Relaxed structures: CdZn4S2Te3

Films of CdZn4S2Te3 with (11-20) faces were cut to different thicknesses. Each has the bulk's composition, and bare surfaces. Indices refer to the conventional cell of the ordered crystal (R3m). The in-plane lattice was held at the bulk's, and all atoms relaxed.

CdZn4S2Te3 (R3m), relaxed in PBEsol:
{"group": "R3m", "cell": {"a": 4.164, "c": 50.863}, "sites": [["Cd", "3a", 0, 0, 0.0952], ["S", "3a", 0, 0, 0.7457], ["S", "3a", 0, 0, 0.9515], ["Te", "3a", 0, 0, 0.1502], ["Te", "3a", 0, 0, 0.3482], ["Te", "3a", 0, 0, 0.5537], ["Zn", "3a", 0, 0, 0.2967], ["Zn", "3a", 0, 0, 0.5024], ["Zn", "3a", 0, 0, 0.7004], ["Zn", "3a", 0, 0, 0.906]]}

The (11-20) surface of CdZn4S2Te3 (R3m), 4.2 Å film, relaxed in HSE06:
20
Lattice="17.3361 -0.0002 0 -1.025 7.2293 0 0 0 15.0818" pbc="T T F"
Te 7.05 4.891 6.142
Te 11.138 0.717 6.152
Te -0.161 6.182 6.191
S 3.764 1.829 6.411
S 14.133 3.461 6.721
Zn 1.703 1.216 7.168
Cd 4.61 4.041 7.162
Zn 14.88 5.567 7.234
Zn 7.845 7.163 7.171
Zn 12.003 2.885 7.308
Zn 15.393 1.953 7.848
Zn 11.49 6.499 7.774
Cd 5.122 0.426 7.92
Zn 8.358 3.549 7.911
Zn 1.19 4.831 7.913
S 13.62 7.075 8.361
S 3.252 5.444 8.671
Te 7.562 1.276 8.94
Te 0.351 2.568 8.891
Te 10.626 4.332 8.93

The (11-20) surface of CdZn4S2Te3 (R3m), 4.2 Å film, relaxed in PBEsol:
20
Lattice="17.1239 0 0 -1.0124 7.1403 0 0 0 15.0818" pbc="T T F"
Te 6.96 4.839 6.145
Te 11.005 0.703 6.156
Te -0.16 6.107 6.192
S 3.71 1.81 6.385
S 13.964 3.417 6.703
Zn 1.684 1.2 7.18
Cd 4.548 3.993 7.185
Zn 14.698 5.499 7.246
Zn 7.752 7.077 7.188
Zn 11.863 2.842 7.315
Zn 15.204 1.929 7.836
Zn 11.356 6.412 7.766
Cd 5.054 0.423 7.897
Zn 8.258 3.507 7.894
Zn 1.178 4.77 7.902
S 13.458 6.988 8.379
S 3.204 5.381 8.697
Te 7.466 1.269 8.937
Te 0.346 2.536 8.89
Te 10.498 4.273 8.926

The (11-20) surface of CdZn4S2Te3 (R3m), 4.2 Å film, relaxed in r2SCAN:
20
Lattice="17.2523 -0.0016 0 -1.0207 7.1987 0 0 0 15.0818" pbc="T T F"
Te 7.016 4.884 6.148
Te 11.086 0.721 6.158
Te -0.159 6.145 6.196
S 3.731 1.821 6.39
S 14.066 3.445 6.734
Zn 1.695 1.199 7.17
Cd 4.583 4.02 7.18
Zn 14.812 5.538 7.242
Zn 7.811 7.142 7.179
Zn 11.95 2.87 7.32
Zn 15.323 1.939 7.84
Zn 11.439 6.469 7.762
Cd 5.093 0.421 7.902
Zn 8.321 3.543 7.903
Zn 1.185 4.798 7.911
S 13.556 7.044 8.348
S 3.22 5.42 8.692
Te 7.526 1.285 8.933
Te 0.351 2.545 8.886
Te 10.576 4.321 8.923

The (11-20) surface of CdZn4S2Te3 (R3m), 6.2 Å film, relaxed in HSE06:
30
Lattice="17.3361 -0.0002 0 -1.025 7.2293 0 0 0 17.1637" pbc="T T F"
Te 11.43 0.409 6.224
Te 7.139 4.717 6.204
Te -0.106 6.082 6.24
S 3.858 1.781 6.411
S 14.26 3.387 6.642
Zn 1.706 1.231 6.838
Zn 7.946 7.097 6.835
Zn 12.085 2.801 6.907
Cd 4.514 4.134 6.852
Zn 14.818 5.585 7.058
Cd 4.764 0.776 8.582
Te 7.582 1.222 8.582
Zn 15.067 2.287 8.582
Te 0.358 2.611 8.582
Zn 7.989 3.862 8.582
Te 10.654 4.182 8.582
Zn 0.878 5.227 8.582
S 3.243 5.478 8.582
Zn 11.341 6.757 8.582
S 13.717 7.011 8.582
Zn 14.818 5.585 10.106
Zn 1.706 1.231 10.325
Zn 12.085 2.801 10.257
Cd 4.514 4.134 10.312
Zn 7.946 7.097 10.329
S 14.26 3.387 10.522
S 3.858 1.781 10.753
Te 11.43 0.409 10.94
Te -0.106 6.082 10.924
Te 7.139 4.717 10.959

The (11-20) surface of CdZn4S2Te3 (R3m), 6.2 Å film, relaxed in PBEsol:
30
Lattice="17.1239 0 0 -1.0124 7.1403 0 0 0 17.1637" pbc="T T F"
Te 11.296 0.398 6.241
Te 7.06 4.659 6.22
Te -0.105 5.999 6.255
S 3.816 1.746 6.403
S 14.098 3.339 6.651
Zn 1.695 1.204 6.887
Cd 4.466 4.072 6.904
Zn 7.855 7.008 6.888
Zn 11.948 2.755 6.963
Zn 14.644 5.509 7.112
Cd 4.686 0.785 8.582
Te 7.477 1.231 8.582
Zn 14.869 2.251 8.582
Te 0.345 2.588 8.582
Zn 7.882 3.842 8.582
Te 10.515 4.147 8.582
Zn 0.845 5.176 8.582
S 3.18 5.423 8.582
Zn 11.191 6.693 8.582
S 13.537 6.945 8.582
Zn 14.644 5.509 10.051
Zn 11.948 2.755 10.2
Zn 1.695 1.204 10.276
Cd 4.466 4.072 10.259
Zn 7.855 7.008 10.276
S 14.098 3.339 10.513
S 3.816 1.746 10.761
Te 11.296 0.398 10.923
Te 7.06 4.659 10.944
Te -0.105 5.999 10.909

The (11-20) surface of CdZn4S2Te3 (R3m), 6.2 Å film, relaxed in r2SCAN:
30
Lattice="17.2523 -0.0016 0 -1.0207 7.1987 0 0 0 17.1637" pbc="T T F"
Te 11.381 0.411 6.232
Te 7.113 4.704 6.211
Te -0.113 6.055 6.245
S 3.831 1.765 6.399
S 14.194 3.37 6.652
Zn 1.701 1.214 6.863
Zn 12.037 2.783 6.94
Cd 4.493 4.113 6.872
Zn 7.92 7.065 6.863
Zn 14.75 5.552 7.089
Cd 4.728 0.782 8.582
Te 7.546 1.225 8.582
Zn 14.991 2.269 8.582
Te 0.354 2.598 8.582
Zn 7.95 3.856 8.582
Te 10.603 4.172 8.582
Zn 0.854 5.206 8.582
S 3.202 5.46 8.582
Zn 11.284 6.736 8.582
S 13.646 6.987 8.582
Zn 14.75 5.552 10.075
Zn 12.037 2.783 10.224
Zn 1.701 1.214 10.301
Cd 4.493 4.113 10.292
Zn 7.92 7.065 10.3
S 14.194 3.37 10.512
S 3.831 1.765 10.765
Te 11.381 0.411 10.932
Te -0.113 6.055 10.918
Te 7.113 4.704 10.953

The (11-20) surface of CdZn4S2Te3 (R3m), 8.3 Å film, relaxed in HSE06:
40
Lattice="17.3361 -0.0002 0 -1.025 7.2293 0 0 0 19.2455" pbc="T T F"
Te 11.414 0.435 6.115
Te 7.169 4.712 6.101
Te -0.136 6.087 6.159
S 3.821 1.787 6.378
S 14.291 3.376 6.744
Zn 1.694 1.192 6.902
Cd 4.607 4.082 6.944
Zn 7.976 7.056 6.879
Zn 12.123 2.75 7.002
Zn 14.879 5.565 7.214
Cd 4.785 0.713 8.433
Zn 8.108 3.777 8.372
Zn 0.982 5.143 8.357
Zn 11.376 6.703 8.371
Te 7.589 1.178 8.601
Zn 15.099 2.218 8.587
S 3.309 5.426 8.617
S 13.717 6.987 8.648
Te 0.395 2.572 8.662
Te 10.731 4.149 8.657
Te 11.243 0.535 10.588
S 3.821 1.812 10.629
S 14.229 3.372 10.598
Te 7.077 4.792 10.644
Te -0.117 6.187 10.583
Zn 14.587 5.833 10.659
Cd 4.273 4.328 10.813
Zn 8.621 0.162 10.873
Zn 1.494 1.528 10.888
Zn 11.889 3.088 10.874
Zn 15.392 1.95 12.032
Zn 11.611 6.364 12.243
Cd 5.12 0.467 12.302
Zn 1.182 4.807 12.344
Zn 8.489 3.441 12.366
S 13.778 6.991 12.502
S 3.309 5.402 12.867
Te 7.681 1.097 13.145
Te 0.377 2.472 13.086
Te 10.901 4.049 13.13

The (11-20) surface of CdZn4S2Te3 (R3m), 8.3 Å film, relaxed in PBEsol:
40
Lattice="17.1239 0 0 -1.0124 7.1403 0 0 0 19.2455" pbc="T T F"
Te 11.277 0.426 6.14
Te 7.093 4.65 6.128
Te -0.138 6.007 6.183
S 3.775 1.754 6.382
S 14.131 3.329 6.773
Zn 7.888 6.96 6.938
Zn 1.682 1.164 6.961
Cd 4.566 4.015 7.01
Zn 11.989 2.7 7.068
Zn 14.707 5.491 7.275
Cd 4.714 0.717 8.446
Zn 8.006 3.744 8.389
Zn 0.957 5.089 8.367
Zn 11.228 6.634 8.384
Te 7.492 1.174 8.62
Zn 14.904 2.189 8.618
S 3.255 5.365 8.634
Te 0.385 2.546 8.683
Te 10.596 4.108 8.678
S 13.541 6.912 8.664
Te 11.103 0.537 10.567
S 3.761 1.795 10.612
S 14.047 3.342 10.582
Te 6.985 4.744 10.626
Zn 14.398 5.759 10.627
Te -0.121 6.116 10.563
Cd 4.208 4.287 10.8
Zn 8.512 0.174 10.857
Zn 1.463 1.518 10.879
Zn 11.735 3.064 10.862
Zn 15.213 1.921 11.97
Cd 5.073 0.445 12.236
Zn 11.483 6.27 12.177
Zn 8.394 3.39 12.308
Zn 1.176 4.734 12.285
S 13.625 6.899 12.473
S 3.268 5.324 12.864
Te 7.599 1.08 13.118
Te 0.368 2.436 13.063
Te 10.771 3.996 13.105

The (11-20) surface of CdZn4S2Te3 (R3m), 8.3 Å film, relaxed in r2SCAN:
40
Lattice="17.2523 -0.0016 0 -1.0207 7.1987 0 0 0 19.2455" pbc="T T F"
Te 11.366 0.437 6.129
Te 7.149 4.695 6.114
Te -0.141 6.057 6.172
S 3.791 1.772 6.364
S 14.225 3.359 6.765
Zn 1.689 1.175 6.923
Zn 7.952 7.022 6.906
Zn 12.075 2.729 7.037
Cd 4.593 4.055 6.97
Zn 14.811 5.534 7.244
Cd 4.749 0.716 8.432
Zn 8.069 3.769 8.385
Zn 0.962 5.123 8.367
Zn 11.319 6.683 8.382
Te 7.553 1.179 8.6
Zn 15.023 2.205 8.603
S 3.275 5.403 8.624
Te 0.39 2.559 8.661
Te 10.68 4.139 8.66
S 13.648 6.96 8.652
Te 11.191 0.539 10.585
S 3.786 1.804 10.622
S 14.158 3.36 10.594
Te 7.043 4.778 10.646
Zn 14.513 5.804 10.642
Te -0.12 6.158 10.584
Cd 4.239 4.316 10.813
Zn 8.58 0.17 10.86
Zn 1.473 1.523 10.879
Zn 11.829 3.084 10.864
Zn 15.321 1.934 12.001
Zn 11.564 6.329 12.209
Cd 5.104 0.455 12.276
Zn 8.462 3.423 12.34
Zn 1.179 4.774 12.322
S 13.715 6.959 12.48
S 3.281 5.372 12.881
Te 7.66 1.096 13.131
Te 0.369 2.458 13.074
Te 10.856 4.036 13.117
